Monoclinic PtPd3Si3Ge from first principles

This crystal was modelled from PtPd3Si4 (Cmc21; itself made from PdSi by substitution) by replacing 25% of the Si by Ge in an ordered pattern.

The geometry is from r2SCAN (VASP, 500 eV cutoff) under symmetry constraints. Values from PBEsol (GPAW) and the machine-learned potential PET-OMat-S follow a separate relaxation.

Computing times, on virtual CPUs of a shared server
Method | k-points | One run
r2SCAN (VASP) | 6×6×6 | not given
r2SCAN (GPAW) | 6×6×6 | 17 min on 8 CPUs
PBEsol (GPAW) | 6×6×6 | 6.3 min on 8 CPUs
PET-OMat-S | n/a | under 1 s on 1 CPU
One run is the wall time to compute the 16-atom cell from scratch, at fixed geometry with those k-points, plus any analysis of its bands, orbitals and charges, which differs between methods.

The density of states is a broadened average over interpolated bands, and can be 20% or more from the value at the Fermi level itself.

{"space_group": "Cc (No. 9)", "abc_angstrom": [7.074, 12.214, 5.633], "angles": [90, 90.22, 90], "sites": [["Si", "4a", 0.0013, 0.0831, 0.319], ["Ge", "4a", 0.2442, 0.3357, 0.1793], ["Si", "4a", 0.2557, 0.1638, 0.678], ["Si", "4a", 0.4983, 0.091, 0.3205], ["Pd", "4a", 0.4971, 0.2853, 0.4999], ["Pd", "4a", 0.2528, 0.0279, 0.9975], ["Pd", "4a", 0.2479, 0.5266, 0.0054], ["Pt", "4a", 0.0028, 0.7232, 0.0005]]}

At 0 K, PET-OMat-S finds no imaginary vibration in a supercell of 32 atoms. Its r2SCAN energy of mixing from PtPd3Si4 and PtPd3Ge4 in the Cmc21 structure is +13 meV/atom.

Formation energy (eV/atom): r2SCAN gives −0.525, PBEsol gives −0.604, PET-OMat-S gives −0.525
Volume per atom (Å³): r2SCAN gives 15.21, PBEsol gives 15.00, PET-OMat-S gives 15.55
Bulk modulus (GPa): PET-OMat-S gives 144
Density of states within 0.4 eV of E_F (states/eV per atom): r2SCAN gives 0.25, PBEsol gives 0.26

It has no band gap in r2SCAN.